Zr2CoAg (Amm2)

The starting structure is that of NiTi (P2_1/m), with Ti replaced by Zr and Ni replaced by equal parts of Co and Ag in one ordered arrangement.

How was it computed?
VASP relaxed the cell in PBE, with PBE PAW potentials (Co, Zr_sv, Ag), a 450 eV cutoff, Gaussian smearing of 0.1 eV. A copy was also relaxed with the machine-learned potential PET-OMat-S.

Computing times, on virtual CPUs of a shared server
Method | k-points | One run
PBE (VASP) | 10×8×10 | 2.5 min on 1 CPU
PET-OMat-S | n/a | under 1 s on 1 CPU
One run is the wall time to compute the 4-atom cell from scratch, at fixed geometry with those k-points, plus any analysis of its bands, orbitals and charges, which differs between methods.

A machine-learned potential finds that this structure, once disturbed, distorts and gains at least 5 meV per atom. The density of states is a broadened average over interpolated bands, and can be 20% or more from the value at the Fermi level itself. The properties listed below are for a state with no moment on Co. The Fermi velocity is from interpolated bands, which at times puts it 10 to 20% too low.

Where are the atoms?
The crystal is orthorhombic (Amm2). Its primitive cell in POSCAR format:
Zr2CoAg
1.0
0 0 3.3258
-4.2413 0 0
0 -5.2744 -1.6629
Co Zr Ag
1 2 1
Direct
0.0968 0 0.6937
0.6431 0.5 0.7862
0.337 0 0.174
0.9231 0.5 0.3462

What does the calculation predict?
Property | PBE | PET-OMat-S
Formation energy (eV/atom) | −0.091 | −0.093
Volume per atom (Å³) | 18.60 | 18.59
Bulk modulus (GPa) | n/a | 110
Density of states at E_F (states/eV per atom) | 0.87 | n/a
Mean Fermi velocity (10⁵ m/s) | 2.1 | n/a

It has no band gap in PBE, and the states at the Fermi level are mainly Zr d and Co d. The force field EAM has no result, as it relaxes the parent to another structure.

What is known of its stability?
At 0 K, PET-OMat-S finds it unstable, with imaginary vibration in a supercell of 64 atoms (down to 27i cm⁻¹).